Relaxed structures: MoWO6

Biaxial strain was applied to MoWO6 in the (001) plane. Positive strain is tensile. The atoms and the rest of the lattice relaxed, so that the only stress is the imposed one.

MoWO6 (P4mm), relaxed in vdW-DF (SIESTA):
{"group": "P4mm", "cell": {"a": 5.352, "c": 4.167}, "sites": [["Mo", "1b", 0.5, 0.5, 0.917], ["O", "1a", 0, 0, 0.5023], ["O", "1b", 0.5, 0.5, 0.5016], ["O", "4d", 0.2502, 0.2502, 0.9997], ["W", "1a", 0, 0, 0.0801]]}

MoWO6 (P4mm), -2% biaxial strain in the (001) plane, relaxed in r2SCAN (VASP) (doubtful: two programs disagree under PBEsol):
{"group": "P4mm", "cell": {"a": 5.191, "c": 4.122}, "sites": [["Mo", "1b", 0.5, 0.5, 0.906], ["O", "1a", 0, 0, 0.5115], ["O", "1b", 0.5, 0.5, 0.4935], ["O", "4d", 0.2509, 0.2509, 0.9999], ["W", "1a", 0, 0, 0.0894]]}

MoWO6 (P4mm), -3% biaxial strain in the (001) plane, relaxed in r2SCAN (VASP) (doubtful: two programs disagree under PBEsol):
{"group": "P4mm", "cell": {"a": 5.138, "c": 4.208}, "sites": [["Mo", "1b", 0.5, 0.5, 0.8977], ["O", "1a", 0, 0, 0.5105], ["O", "1b", 0.5, 0.5, 0.4944], ["O", "4d", 0.2509, 0.2509, 0.9998], ["W", "1a", 0, 0, 0.0983]]}

MoWO6 (P4mm), -3% biaxial strain in the (001) plane, relaxed in PBEsol (VASP) (doubtful: two programs disagree under PBEsol):
{"group": "P4mm", "cell": {"a": 5.145, "c": 4.127}, "sites": [["Mo", "1b", 0.5, 0.5, 0.9012], ["O", "1a", 0, 0, 0.517], ["O", "1b", 0.5, 0.5, 0.4883], ["O", "4d", 0.2511, 0.2511, 0.9999], ["W", "1a", 0, 0, 0.0939]]}

MoWO6 (P4mm), -3% biaxial strain in the (001) plane, relaxed in vdW-DF (SIESTA):
{"group": "P4mm", "cell": {"a": 5.19, "c": 4.58}, "sites": [["Mo", "1b", 0.5, 0.5, 0.8933], ["O", "1a", 0, 0, 0.4855], ["O", "1b", 0.5, 0.5, 0.518], ["O", "4d", 0.2502, 0.2502, 0.9994], ["W", "1a", 0, 0, 0.1055]]}

MoWO6 (P4mm), -3% biaxial strain in the (001) plane, other dimensions held, relaxed in r2SCAN (VASP) (doubtful: two programs disagree under PBEsol):
{"group": "P4mm", "cell": {"a": 5.138, "c": 4.014}, "sites": [["Mo", "1b", 0.5, 0.5, 0.9025], ["O", "1a", 0, 0, 0.5258], ["O", "1b", 0.5, 0.5, 0.4788], ["O", "4d", 0.2511, 0.2511, 0.0003], ["W", "1a", 0, 0, 0.0918]]}

MoWO6 (P4mm), -3% biaxial strain in the (001) plane, other dimensions held, relaxed in PBEsol (VASP) (doubtful: two programs disagree under PBEsol):
{"group": "P4mm", "cell": {"a": 5.145, "c": 3.964}, "sites": [["Mo", "1b", 0.5, 0.5, 0.9061], ["O", "1a", 0, 0, 0.5296], ["O", "1b", 0.5, 0.5, 0.4751], ["O", "4d", 0.2513, 0.2513, 0.0004], ["W", "1a", 0, 0, 0.0874]]}
